Orthorhombic In7AlP8 from first principles

In7AlP8 was derived from In7AlSb8 (Amm2; itself made from InSb by substitution) by replacing Sb by P.

r2SCAN: meta-GGA DFT (our DFT code), gave the structure
HSE06: hybrid DFT (VASP), at the r2SCAN geometry
PBEsol: plane-wave DFT (our DFT code), relaxed for itself

Computing times, on virtual CPUs of a shared AMD EPYC server
Method | k-points | One run
r2SCAN (our DFT code) | 3×3×3 | 63 s on 1 CPU
r2SCAN (VASP) | 3×3×3 | not given
PBEsol (our DFT code) | 3×3×3 | 37 s on 1 CPU
r2SCAN+D3(BJ) (our DFT code) | 3×3×3 | 31 s on 1 CPU
HSE06 (VASP) | 2×2×2 | not given
HSE12 (VASP) | 2×2×2 | not given
One run is the wall time to compute the 16-atom cell from scratch, at fixed geometry with those k-points, plus any analysis of its bands, orbitals and charges, which differs between methods.

The formation energy's elemental references include orthorhombic P. The hardness isn't simulated, but is estimated as 0.151 times the shear modulus, by Teter's empirical rule. In tests on known covalent crystals, that was typically within 20% of the measured hardness, and at times 50% off. It leaves out the hardening of real samples by alloying, dopants and other defects.

The crystal is orthorhombic (Amm2). Its primitive cell in extended XYZ format, in Å:
16
Lattice="0 8.278 0 4.1385 0 -5.843 -4.1385 0 -5.843" pbc="T T T"
Al 0 4.139 -5.851
In -2.065 6.17 -8.765
In 2.065 2.108 -8.765
In -2.065 2.108 -8.765
In 0 0 -11.681
In 0 0 -5.842
In 2.065 6.17 -8.765
In 0 4.139 -11.682
P -2.079 0 -4.355
P 0 6.208 -1.46
P 1.966 4.139 -4.474
P -1.966 4.139 -4.474
P 0 2.181 -7.24
P 0 2.07 -1.46
P 2.079 0 -4.355
P 0 6.097 -7.24

At 0 K, PBEsol finds no imaginary vibration at the zone centre.

Property | r2SCAN | HSE06 | PBEsol
Band gap (eV) | 1.31 | 1.68 | 0.83
Formation energy (eV/atom) | −0.415 | n/a | −0.248
Volume per atom (Å³) | 25.02 | n/a | 24.69
Bulk modulus (GPa) | n/a | n/a | 69
Vickers hardness estimate (GPa) | n/a | n/a | 5.1

In r2SCAN the gap is direct; the valence edge is mainly P p; the conduction edge is mainly In s and P s.